Relaxed structures: Zr5Sb3P

One point defect at a time was put into Zr5Sb3P: P vacancy; Sb-on-Zr antisite (17-fold site). The perfect cell has 36 atoms. Its lattice was held, and the atoms relaxed.

Zr5Sb3P (P63/mcm), relaxed in r2SCAN:
{"group": "P6_3/mcm", "cell": {"a": 8.521, "c": 6.011}, "sites": [["P", "2b", 0, 0, 0], ["Sb", "6g", 0, 0.3997, 0.75], ["Zr", "4d", "1/3", "2/3", 0], ["Zr", "6g", 0, 0.2506, 0.25]]}

Zr5Sb3P (P63/mcm), relaxed in PBEsol:
{"group": "P6_3/mcm", "cell": {"a": 8.447, "c": 5.916}, "sites": [["P", "2b", 0, 0, 0], ["Sb", "6g", 0, 0.399, 0.75], ["Zr", "4d", "1/3", "2/3", 0], ["Zr", "6g", 0, 0.2512, 0.25]]}

A neutral P vacancy in Zr5Sb3P (P63/mcm), 36-atom cell, relaxed in r2SCAN:
{"group": "P-31m", "cell": {"a": 8.521, "c": 12.023}, "sites": [["P", "1b", 0, 0, 0.5], ["P", "2e", 0, 0, 0.2354], ["Sb", "6k", 0, 0.3926, 0.878], ["Sb", "6k", 0, 0.4004, 0.3732], ["Zr", "2c", "1/3", "2/3", 0], ["Zr", "2d", "1/3", "2/3", 0.5], ["Zr", "4h", "1/3", "2/3", 0.2479], ["Zr", "6k", 0, 0.2468, 0.6298], ["Zr", "6k", 0, 0.254, 0.1188]]}

A neutral P vacancy in Zr5Sb3P (P63/mcm), 36-atom cell, relaxed in PBEsol:
{"group": "P-31m", "cell": {"a": 8.447, "c": 11.833}, "sites": [["P", "1b", 0, 0, 0.5], ["P", "2e", 0, 0, 0.2364], ["Sb", "6k", 0, 0.3924, 0.8777], ["Sb", "6k", 0, 0.4, 0.3733], ["Zr", "2c", "1/3", "2/3", 0], ["Zr", "2d", "1/3", "2/3", 0.5], ["Zr", "4h", "1/3", "2/3", 0.248], ["Zr", "6k", 0, 0.2474, 0.6291], ["Zr", "6k", 0, 0.2542, 0.12]]}

A neutral Sb-on-Zr antisite (17-fold site) in Zr5Sb3P (P63/mcm), 36-atom cell, relaxed in r2SCAN:
{"group": "Amm2", "cell": {"a": 12.023, "b": 14.759, "c": 8.521}, "sites": [["P", "4c", 0.1252, 0, 0.9938], ["P", "4c", 0.3788, 0, 0.0159], ["Sb", "2a", 0, 0, 0.5985], ["Sb", "2b", 0.5, 0, 0.3068], ["Sb", "2b", 0.5, 0, 0.6352], ["Sb", "4c", 0.2387, 0, 0.3948], ["Sb", "4d", 0, 0.1996, 0.1979], ["Sb", "4e", 0.5, 0.2091, 0.193], ["Sb", "8f", 0.2517, 0.1994, 0.7962], ["Zr", "2a", 0, 0, 0.2466], ["Zr", "4c", 0.253, 0, 0.7492], ["Zr", "4d", 0, 0.1253, 0.8707], ["Zr", "4e", 0.5, 0.1259, 0.8848], ["Zr", "8f", 0.1244, 0.1673, 0.4971], ["Zr", "8f", 0.2469, 0.1264, 0.1198], ["Zr", "8f", 0.3748, 0.16, 0.4902]]}

A neutral Sb-on-Zr antisite (17-fold site) in Zr5Sb3P (P63/mcm), 36-atom cell, relaxed in PBEsol:
{"group": "Amm2", "cell": {"a": 11.833, "b": 14.63, "c": 8.447}, "sites": [["P", "4c", 0.1192, 0, 0.016], ["P", "4c", 0.3741, 0, 0.9943], ["Sb", "2a", 0, 0, 0.3049], ["Sb", "2a", 0, 0, 0.6346], ["Sb", "2b", 0.5, 0, 0.5992], ["Sb", "4c", 0.2611, 0, 0.3948], ["Sb", "4d", 0, 0.2074, 0.1922], ["Sb", "4e", 0.5, 0.1992, 0.1978], ["Sb", "8f", 0.2482, 0.1991, 0.7967], ["Zr", "2b", 0.5, 0, 0.2467], ["Zr", "4c", 0.2461, 0, 0.749], ["Zr", "4d", 0, 0.1275, 0.8821], ["Zr", "4e", 0.5, 0.1256, 0.8708], ["Zr", "8f", 0.125, 0.1604, 0.4906], ["Zr", "8f", 0.2521, 0.1267, 0.1205], ["Zr", "8f", 0.3755, 0.1675, 0.4975]]}
